Tetragonal NiPtCuAl5 from first principles

This crystal was derived from CoPtCuAl5 (P4mm; itself made from CuAl3 by substitution) by replacing Co by Ni.

How was it computed?
We optimised the atoms and lattice with plane-wave r2SCAN in VASP, keeping the symmetry. For comparison we relaxed it with PBEsol (VASP) and the machine-learned potential PET-OMat-S.

Computing times, on virtual CPUs of a shared Intel Xeon server
Method | k-points | One run
r2SCAN (VASP) | 14×14×3 | not given
PBEsol (VASP) | 14×14×3 | not given
OFR2 (VASP) | 14×14×3 | not given
SCAN (VASP) | 14×14×3 | not given
PET-OMat-S | n/a | under 1 s on 1 CPU
PBEsol+DMFT (w2dynamics) | 14×14×4 | 5.9 min on 8 CPUs
One run is the wall time to compute the 8-atom cell from scratch, at fixed geometry with those k-points, plus any analysis of its bands, orbitals and charges, which differs between methods. DMFT's k-points and times are for primitive cells, which can have fewer atoms, and one run covers its bands and all the iterations of its loop.

The properties listed below are for a state with no moment on Ni. Optical values are for the mean permittivity over polarisations, from direct transitions, broadened by 0.1 eV or more, and lack excitons, local fields and phonons. They have a k-mesh of their own (28×28×6), which can leave them a few per cent off. Free electrons have Gaussian fillings of 0.2 eV here, and an assumed damping of 0.1 eV. In tests on known metals, the reflectance of orange or red light was typically 5 points off, but up to 30 in coloured ones such as copper and gold. In tests on known crystals, the index and extinction at 193 nm were typically 0.1 off, and at times 0.6. The density of states is a broadened average over interpolated bands, and can be 20% or more from the value at the Fermi level itself.

Where are the atoms?
The crystal is tetragonal, P4mm (No. 99), with a = 2.843 Å, c = 13.694 Å. Its sites are Al 1b (1/2, 1/2, 0.1414), 1b (1/2, 1/2, 0.3502), 1a (0, 0, 0.7533), 1b (1/2, 1/2, 0.6049), 1b (1/2, 1/2, 0.9048); Ni 1a (0, 0, 0.2443); Cu 1a (0, 0, 0.0241); Pt 1a (0, 0, 0.4771).

What does the calculation predict?
Property | r2SCAN | PBEsol | PET-OMat-S
Formation energy (eV/atom) | −0.468 | −0.454 | −0.441
Volume per atom (Å³) | 13.84 | 13.88 | 14.16
Reflectance at 589 nm (%) | 68.6 | 72.9 | n/a
Refractive index at 589 nm | 2.83 | 2.45 | n/a
Extinction coefficient at 193 nm | 2.03 | 1.95 | n/a
Bulk modulus (GPa) | n/a | n/a | 117
Density of states at E_F (states/eV per atom) | 0.32 | 0.35 | n/a

It has no band gap in r2SCAN. r2SCAN-L in the program VASP has no result, as it failed a test of convergence. The force field EAM has no result, as it relaxes the parent to another structure. Dynamical mean-field theory (PBEsol+DMFT in w2dynamics; U = 8.5 eV and J = 0.93 eV on Ni d) describes the paramagnet at 600 K. Such results depend on U and J. The paramagnet is a Fermi liquid. It has a mass enhancement of 1.0 and no large unscreened d moment.

What is known of its stability?
At 0 K, PET-OMat-S finds no imaginary vibration in a supercell of 32 atoms.